Relaxed structures: MgSiN2

The outermost plane of Mg on both faces of a (110) film of MgSiN2 was replaced by Be, Ge or Hg. The film has 24 atoms in its cell. They relaxed, at the in-plane lattice that an earlier step gave it.

A (110) film of MgSiN2, about 10 Å thick (on the ordered crystal's own axes), relaxed in PBEsol (VASP):
24
Lattice="5.1571 -0.0002 0 -1.0384 5.0514 0 0 0 21.5503" pbc="T T F"
N 1.703 0.511 6.508
Mg 2.06 2.478 6.706
N 3.909 3.348 6.928
Si -0.796 4.979 6.98
N 4.466 0.814 8.125
Si 4.602 2.549 8.32
Mg 1.579 5.033 8.296
N 1.119 3.011 8.531
N 3.703 3.005 9.763
Mg 5.139 0.003 9.98
Si 2.025 2.526 9.961
N 1.909 0.785 10.152
N 1.389 3.311 11.399
Si 2.544 0 11.589
Mg 4.619 2.529 11.57
N 4.222 0.48 11.788
N 1.638 0.486 13.02
Si 5.121 0.024 13.23
Mg 2.099 2.507 13.254
N 3.946 3.34 13.425
N 4.429 0.822 14.623
Si -0.277 2.454 14.57
Mg 1.541 5.004 14.845
N 1.184 3.037 15.042

A (110) film of MgSiN2, about 10 Å thick (on the ordered crystal's own axes), with Be for the outermost Mg, relaxed in PBEsol (VASP):
24
Lattice="5.1571 -0.0002 0 -1.0384 5.0514 0 0 0 21.5342" pbc="T T F"
N 1.647 0.742 6.682
N 3.791 3.401 7
Si -0.833 5.037 7.015
Be 2.067 2.265 7.138
N 4.416 0.855 8.15
Mg 1.632 4.933 8.244
Si 4.603 2.569 8.3
N 1.185 2.932 8.462
N 3.741 3.028 9.768
Mg -0.008 0.039 9.965
Si 2.075 2.493 9.959
N 1.944 0.751 10.151
N 1.424 3.277 11.383
Mg -0.527 2.565 11.569
Si 1.556 5.018 11.575
N 4.26 0.503 11.766
N 1.704 0.406 13.072
Si 5.123 0.043 13.234
Mg 2.151 2.407 13.29
N 3.896 3.38 13.384
Be 1.548 4.791 14.397
N 4.31 0.875 14.535
Si -0.313 2.511 14.519
N 1.128 3.268 14.852

A (110) film of MgSiN2, about 10 Å thick (on the ordered crystal's own axes), with Ge for the outermost Mg, relaxed in PBEsol (VASP):
24
Lattice="5.1571 -0.0002 0 -1.0384 5.0514 0 0 0 21.5342" pbc="T T F"
Ge 1.852 2.552 6.387
N 1.682 0.637 6.586
N 3.942 3.329 6.934
Si -0.79 4.97 7.012
N 4.475 0.793 8.147
Si 4.615 2.528 8.32
Mg 1.604 5.019 8.289
N 1.148 2.985 8.51
N 3.731 2.988 9.762
Si 2.057 2.501 9.947
Mg -1.027 5.03 9.98
N 1.932 0.764 10.154
N 1.413 3.29 11.38
Mg -0.508 2.504 11.554
Si 1.538 5.027 11.587
N 4.25 0.462 11.773
N 1.667 0.46 13.025
Si 5.134 0.002 13.214
Mg 2.123 2.493 13.245
N 3.956 3.319 13.387
Si -0.271 2.445 14.523
N 4.461 0.803 14.6
N 1.163 3.162 14.949
Ge 2.371 0.026 15.147

A (110) film of MgSiN2, about 10 Å thick (on the ordered crystal's own axes), with Hg for the outermost Mg, relaxed in PBEsol (VASP):
24
Lattice="5.1571 -0.0002 0 -1.0384 5.0514 0 0 0 21.5342" pbc="T T F"
N 1.636 0.382 6.273
Hg 2.331 2.289 6.367
Si 0.174 0.003 6.918
N 3.975 3.414 6.925
N 4.44 0.864 8.079
Mg 1.557 4.999 8.226
Si 4.599 2.597 8.349
N 1.063 3.061 8.609
N 3.663 3.034 9.765
Mg 5.121 0.027 9.965
Si 1.993 2.537 9.974
N 1.904 0.785 10.093
N 1.385 3.311 11.441
Si 2.513 0.011 11.56
Mg 4.601 2.553 11.569
N 4.183 0.509 11.77
N 1.582 0.536 12.926
Si 5.118 0.071 13.185
Mg 2.077 2.473 13.308
N 3.92 3.39 13.455
N 4.495 0.888 14.61
Si -0.345 2.529 14.617
Hg 1.812 4.815 15.167
N 1.117 2.907 15.261
